Relaxed structures: Sr2Cu4AlGe3

In Sr2Cu4AlGe3, one Cu atom in 12 (site 3 of 3) was replaced by Li, Ni or Pd. All runs used one cell of 30 atoms, in which the atoms and the lattice relaxed.

Sr2Cu4AlGe3 (C222), relaxed in r2SCAN:
{"group": "C222", "cell": {"a": 5.942, "b": 5.945, "c": 10.389}, "sites": [["Al", "2c", 0, 0.5, 0.5], ["Cu", "2a", 0, 0, 0], ["Cu", "2b", 0, 0.5, 0], ["Cu", "4k", 0.25, 0.25, 0.6325], ["Ge", "2d", 0, 0, 0.5], ["Ge", "4k", 0.25, 0.25, 0.8741], ["Sr", "4k", 0.25, 0.25, 0.2425]]}

Sr2Cu4AlGe3 (C222), relaxed in PBEsol:
{"group": "C222", "cell": {"a": 5.895, "b": 5.899, "c": 10.302}, "sites": [["Al", "2c", 0, 0.5, 0.5], ["Cu", "2a", 0, 0, 0], ["Cu", "2b", 0, 0.5, 0], ["Cu", "4k", 0.25, 0.25, 0.6335], ["Ge", "2d", 0, 0, 0.5], ["Ge", "4k", 0.25, 0.25, 0.8734], ["Sr", "4k", 0.25, 0.25, 0.2427]]}

Sr2Cu4AlGe3 (C222), relaxed in HSE06:
{"group": "C222", "cell": {"a": 5.989, "b": 5.993, "c": 10.43}, "sites": [["Al", "2c", 0, 0.5, 0.5], ["Cu", "2a", 0, 0, 0], ["Cu", "2b", 0, 0.5, 0], ["Cu", "4k", 0.25, 0.25, 0.3666], ["Ge", "2d", 0, 0, 0.5], ["Ge", "4k", 0.25, 0.25, 0.1252], ["Sr", "4k", 0.25, 0.25, 0.7588]]}

Li substituting for Cu (site 3 of 3) in Sr2Cu4AlGe3 (C222), 1 in 12, relaxed in r2SCAN:
30
Lattice="-4.2167 -4.2215 0 -4.2011 8.4274 0 0 0 -10.4495" pbc="T T T"
Cu -4.229 -4.143 -10.431
Cu -2.187 -2.1 -10.43
Cu -6.236 2.09 -10.43
Cu -4.194 4.133 -10.431
Ge -6.312 4.209 -9.164
Ge -6.308 -0.009 -9.129
Ge -2.115 -0.002 -9.129
Sr -4.235 -2.107 -7.917
Sr -4.188 2.096 -7.917
Sr -4.204 6.319 -7.949
Cu -6.312 4.209 -6.667
Cu -2.097 -0.008 -6.612
Cu -2.109 4.219 -6.612
Ge -4.201 -4.201 -5.258
Al -2.187 -2.137 -5.294
Al -6.236 2.126 -5.294
Ge -4.222 4.191 -5.258
Ge -4.212 -0.005 -5.249
Al -2.103 2.106 -5.23
Cu -4.202 -2.115 -3.839
Cu -4.221 2.104 -3.839
Li -4.204 6.319 -3.75
Sr -2.109 0.003 -2.541
Sr -6.312 4.209 -2.49
Sr -2.097 4.208 -2.541
Ge -4.232 -2.092 -1.342
Ge -4.191 2.081 -1.342
Ge -4.204 6.319 -1.105
Cu -4.212 -0.005 -0.002
Cu -2.103 2.106 0

Li substituting for Cu (site 3 of 3) in Sr2Cu4AlGe3 (C222), 1 in 12, relaxed in PBEsol:
30
Lattice="-4.1771 -4.1832 0 -4.1691 8.3584 0 0 0 -10.3685" pbc="T T T"
Cu -4.197 -4.091 -10.35
Cu -2.181 -2.075 -10.348
Cu -6.168 2.069 -10.348
Cu -4.152 4.086 -10.35
Ge -6.259 4.177 -9.091
Ge -6.249 -0.01 -9.048
Ge -2.1 0.005 -9.048
Sr -4.17 6.268 -7.903
Sr -4.191 -2.088 -7.842
Sr -4.158 2.083 -7.842
Cu -2.079 -0.005 -6.575
Cu -6.259 4.177 -6.628
Cu -2.093 4.183 -6.575
Al -2.125 -2.114 -5.247
Ge -4.174 -0.003 -5.21
Al -6.224 2.108 -5.247
Al -2.086 2.089 -5.193
Ge -8.332 4.171 -5.214
Ge -4.186 4.183 -5.214
Cu -4.155 -2.101 -3.817
Cu -4.194 2.096 -3.817
Li -4.17 6.268 -3.674
Sr -2.09 0.005 -2.527
Sr -6.259 4.177 -2.463
Sr -2.082 4.173 -2.527
Ge -4.199 -2.066 -1.351
Ge -4.15 2.061 -1.351
Ge -4.17 6.268 -1.086
Cu -4.174 -0.003 -0.005
Cu -2.086 2.089 -0.002

Li substituting for Cu (site 3 of 3) in Sr2Cu4AlGe3 (C222), 1 in 12, relaxed in HSE06:
30
Lattice="-4.2464 -4.2503 0 -4.2248 8.4789 0 0 0 -10.5043" pbc="T T T"
Cu -4.258 -4.158 -10.489
Cu -2.216 -2.115 -10.49
Cu -6.263 2.1 -10.49
Cu -4.22 4.144 -10.489
Ge -6.35 -0.011 -9.186
Ge -2.128 -0.003 -9.186
Ge -6.352 4.232 -9.235
Sr -4.261 -2.122 -7.96
Sr -4.217 2.107 -7.96
Sr -4.228 6.357 -8.011
Cu -2.103 -0.017 -6.654
Cu -6.352 4.232 -6.725
Cu -2.129 4.253 -6.654
Al -2.169 -2.162 -5.31
Ge -4.239 -0.007 -5.285
Al -6.309 2.148 -5.31
Al -2.116 2.118 -5.261
Ge -8.445 4.222 -5.277
Ge -4.258 4.243 -5.277
Cu -4.225 -2.135 -3.861
Cu -4.254 2.12 -3.861
Li -4.228 6.357 -3.725
Sr -6.353 -0.018 -2.548
Sr -2.125 0.003 -2.548
Sr -6.352 4.232 -2.487
Ge -4.265 -2.103 -1.356
Ge -4.213 2.089 -1.356
Ge -4.228 6.357 -1.076
Cu -4.239 -0.007 -0.001
Cu -2.116 2.118 -0.001

Ni substituting for Cu (site 3 of 3) in Sr2Cu4AlGe3 (C222), 1 in 12, relaxed in r2SCAN:
30
Lattice="-4.219 -4.2189 0 -4.215 8.4338 0 0 0 -10.259" pbc="T T T"
Cu -4.218 -0.001 -10.253
Cu -2.108 2.108 -10.254
Ge -2.106 -0.005 -8.97
Ge -6.325 4.216 -8.981
Ge -2.11 4.222 -8.97
Sr -4.211 -2.119 -7.77
Sr -4.225 2.116 -7.77
Sr -4.216 6.325 -7.749
Cu -6.324 -0.005 -6.473
Cu -2.112 0.002 -6.473
Cu -6.325 4.216 -6.472
Ge -4.218 -0.001 -5.125
Al -6.361 2.105 -5.103
Al -2.108 2.108 -5.124
Ge -4.215 4.253 -5.092
Al -6.289 6.326 -5.103
Ge -4.217 8.397 -5.092
Cu -4.219 -2.11 -3.775
Cu -4.217 2.107 -3.775
Ni -4.216 6.325 -3.84
Sr -6.318 -0.009 -2.485
Sr -2.117 0.006 -2.485
Sr -6.325 4.216 -2.498
Ge -4.216 6.325 -1.418
Ge -4.206 -2.126 -1.266
Ge -4.23 2.123 -1.266
Cu -6.381 2.102 -0.013
Cu -4.21 4.268 -0.01
Cu -6.269 6.329 -0.013
Cu -4.222 8.382 -0.01

Ni substituting for Cu (site 3 of 3) in Sr2Cu4AlGe3 (C222), 1 in 12, relaxed in PBEsol:
30
Lattice="-4.1855 -4.1854 0 -4.1829 8.3682 0 0 0 -10.1754" pbc="T T T"
Cu -4.185 -0.001 -10.169
Cu -2.092 2.092 -10.169
Ge -2.09 -0.005 -8.888
Ge -6.276 4.183 -8.904
Ge -2.093 4.189 -8.888
Sr -4.178 -2.102 -7.707
Sr -4.191 2.1 -7.707
Sr -4.183 6.276 -7.679
Cu -6.274 -0.004 -6.428
Cu -2.095 0.002 -6.428
Cu -6.276 4.183 -6.433
Ge -4.185 -0.001 -5.081
Al -6.301 2.091 -5.062
Al -2.092 2.092 -5.081
Ge -4.184 4.212 -5.052
Al -6.251 6.275 -5.062
Ge -4.183 8.34 -5.052
Ni -4.183 6.276 -3.811
Cu -4.187 -2.091 -3.729
Cu -4.182 2.09 -3.729
Sr -6.269 -0.008 -2.467
Sr -2.1 0.006 -2.467
Sr -6.276 4.183 -2.48
Ge -4.183 6.276 -1.419
Ge -4.17 -2.111 -1.258
Ge -4.2 2.11 -1.258
Cu -6.336 2.085 -0.013
Cu -4.176 4.242 -0.01
Cu -6.216 6.281 -0.013
Cu -4.191 8.31 -0.01

Ni substituting for Cu (site 3 of 3) in Sr2Cu4AlGe3 (C222), 1 in 12, relaxed in HSE06:
30
Lattice="-4.2506 -4.2513 0 -4.2384 8.4905 0 0 0 -10.2931" pbc="T T T"
Cu -4.247 -0.004 -10.286
Cu -2.121 2.122 -10.287
Ge -2.118 -0.009 -9.008
Ge -6.366 4.241 -9.017
Ge -2.125 4.252 -9.008
Sr -4.239 -2.137 -7.807
Sr -4.254 2.129 -7.807
Sr -4.24 6.367 -7.777
Cu -6.365 -0.011 -6.5
Cu -2.128 0.003 -6.5
Cu -6.366 4.241 -6.494
Ge -4.247 -0.004 -5.139
Al -6.411 2.112 -5.11
Al -2.121 2.122 -5.136
Ge -4.239 4.281 -5.102
Al -6.32 6.371 -5.11
Ge -4.242 8.453 -5.102
Ni -4.24 6.367 -3.877
Cu -4.25 -2.125 -3.776
Cu -4.243 2.117 -3.776
Sr -6.36 -0.014 -2.48
Sr -2.133 0.006 -2.48
Sr -6.366 4.241 -2.502
Ge -4.24 6.367 -1.453
Ge -4.232 -2.151 -1.255
Ge -4.261 2.143 -1.255
Cu -6.437 2.113 -0.017
Cu -4.236 4.309 -0.013
Cu -6.295 6.369 -0.017
Cu -4.245 8.425 -0.013

Pd substituting for Cu (site 3 of 3) in Sr2Cu4AlGe3 (C222), 1 in 12, relaxed in r2SCAN:
30
Lattice="-4.2215 -4.2396 0 -4.2189 8.4766 0 0 0 -10.3241" pbc="T T T"
Cu -4.221 -0.001 -10.317
Cu -6.358 2.12 -10.318
Cu -2.11 2.119 -10.313
Cu -4.221 4.257 -10.316
Cu -6.302 6.355 -10.318
Cu -4.218 8.458 -10.316
Ge -2.102 -0.014 -9.027
Ge -6.33 4.237 -9.025
Ge -2.118 4.252 -9.027
Sr -4.229 -2.111 -7.852
Sr -4.212 2.109 -7.852
Sr -4.219 6.357 -7.771
Cu -6.324 -0.013 -6.52
Cu -2.117 0.011 -6.52
Cu -6.33 4.237 -6.531
Ge -4.219 -4.131 -5.185
Al -2.192 -2.117 -5.18
Ge -4.221 -0.001 -5.152
Al -6.249 2.116 -5.18
Al -2.11 2.119 -5.154
Ge -4.222 4.129 -5.185
Pd -4.219 6.357 -3.925
Cu -4.248 -2.088 -3.755
Cu -4.193 2.086 -3.755
Sr -2.106 0.002 -2.487
Sr -6.33 4.237 -2.505
Sr -2.113 4.236 -2.487
Ge -4.215 -2.124 -1.271
Ge -4.227 2.122 -1.271
Ge -4.219 6.357 -1.316

Pd substituting for Cu (site 3 of 3) in Sr2Cu4AlGe3 (C222), 1 in 12, relaxed in PBEsol:
30
Lattice="-4.1888 -4.2053 0 -4.1884 8.4103 0 0 0 -10.239" pbc="T T T"
Cu -4.189 0 -10.233
Cu -6.311 2.105 -10.232
Cu -2.094 2.103 -10.229
Cu -4.189 4.226 -10.231
Cu -6.255 6.305 -10.232
Cu -4.188 8.389 -10.231
Ge -2.088 -0.012 -8.946
Ge -6.283 4.205 -8.943
Ge -2.1 4.217 -8.946
Sr -4.196 -2.095 -7.783
Sr -4.182 2.095 -7.783
Sr -4.189 6.308 -7.71
Cu -6.274 -0.014 -6.48
Cu -2.104 0.013 -6.48
Cu -6.283 4.205 -6.484
Ge -4.19 -4.11 -5.145
Al -2.164 -2.096 -5.139
Ge -4.189 0 -5.111
Al -6.213 2.096 -5.139
Al -2.094 2.103 -5.112
Ge -4.188 4.11 -5.145
Pd -4.189 6.308 -3.87
Cu -4.213 -2.073 -3.719
Cu -4.165 2.073 -3.719
Sr -2.093 0.004 -2.467
Sr -6.283 4.205 -2.487
Sr -2.096 4.201 -2.467
Ge -4.181 -2.108 -1.264
Ge -4.197 2.108 -1.264
Ge -4.189 6.308 -1.313

Pd substituting for Cu (site 3 of 3) in Sr2Cu4AlGe3 (C222), 1 in 12, relaxed in HSE06:
30
Lattice="-4.2547 -4.2705 0 -4.246 8.5324 0 0 0 -10.3565" pbc="T T T"
Cu -4.252 -0.003 -10.343
Cu -2.124 2.132 -10.34
Ge -2.114 -0.021 -9.06
Ge -6.375 4.263 -9.075
Ge -2.135 4.286 -9.06
Sr -4.26 -2.13 -7.895
Sr -4.243 2.124 -7.895
Sr -4.247 6.399 -7.79
Cu -6.375 4.263 -6.566
Cu -6.367 -0.019 -6.54
Cu -2.137 0.013 -6.54
Ge -4.248 -4.143 -5.193
Al -2.23 -2.137 -5.185
Ge -4.252 -0.003 -5.157
Al -6.274 2.131 -5.185
Al -2.124 2.132 -5.159
Ge -4.256 4.137 -5.193
Pd -4.247 6.399 -3.997
Cu -4.292 -2.1 -3.733
Cu -4.212 2.094 -3.733
Sr -2.126 0 -2.48
Sr -6.375 4.263 -2.512
Sr -2.123 4.264 -2.48
Ge -4.247 6.399 -1.385
Ge -4.239 -2.15 -1.244
Ge -4.265 2.145 -1.244
Cu -6.437 2.126 -0.001
Cu -4.242 4.316 0
Cu -6.313 6.4 -0.001
Cu -4.252 8.481 0
